Crystal record: Mo5Ag2 (C2/m)

This crystal was modelled from Mo5Cu2 (C2/m; itself made from Mo by substitution) by replacing Cu by Ag.

We optimised the atoms and lattice with plane-wave r2SCAN in our DFT code, keeping the symmetry. We then ran the hybrid HSE06 (our DFT code) on the result. For comparison we relaxed it with PBEsol (our DFT code) and the machine-learned potential PET-OMat-S.

Computing times, on virtual CPUs of a shared Intel Xeon server
Method | k-points | One run
r2SCAN (our DFT code) | 14×14×6 | 2.7 min on 2 CPUs
r2SCAN (VASP) | 14×14×6 | not given
PBEsol (our DFT code) | 14×14×6 | 3 min on 1 CPU
r2SCAN (our DFT code, second run) | 14×14×6 | 90 s on 2 CPUs
HSE06 (our DFT code) | 11×11×5 | 92 s on 12 CPUs
HISS (our DFT code) | 11×11×5 | 89 s on 12 CPUs
PET-OMat-S | n/a | under 1 s on 1 CPU
One run is the wall time to compute the 7-atom cell from scratch, at fixed geometry with those k-points, plus any analysis of its bands, orbitals and charges, which differs between methods.

A machine-learned potential finds that this structure, once disturbed, distorts and gains at least 110 meV per atom. HSE06 tends to make a metal's bands too wide and its moments too large, so a GGA is often nearer to measurement. The density of states is a broadened average over interpolated bands, and can be 20% or more from the value at the Fermi level itself.

The crystal is monoclinic (C2/m). Its primitive cell in POSCAR format:
Mo5Ag2
1.0
0 -2.6232 0
-6.8302 1.3116 0.0643
2.9452 0 -6.3179
Ag Mo
2 5
Direct
0.287 0.5741 0.8637
0.713 0.4259 0.1363
0.8564 0.7127 0.5807
0.1436 0.2873 0.4193
0.572 0.1439 0.6955
0 0 0
0.428 0.8561 0.3045

At 0 K, PBEsol finds it unstable, with imaginary vibration at the zone centre (down to 88i cm⁻¹). In r2SCAN it is unstable against its elements.

Method | Formation energy (eV/atom) | Volume per atom (Å³) | Density of states at E_F (states/eV per atom) | Highest phonon at Γ (cm⁻¹)
r2SCAN | 0.486 | 16.10 | 0.67 | n/a
HSE06 | n/a | n/a | 0.51 | n/a
PBEsol | 0.438 | 15.70 | 0.78 | 242
PET-OMat-S | 0.457 | 16.28 | n/a | 222

It has no band gap in r2SCAN, and the states at the Fermi level are mainly Mo d. It has none in HSE06 or HISS either. The force field EAM has no result, as it relaxes the crystal to another structure.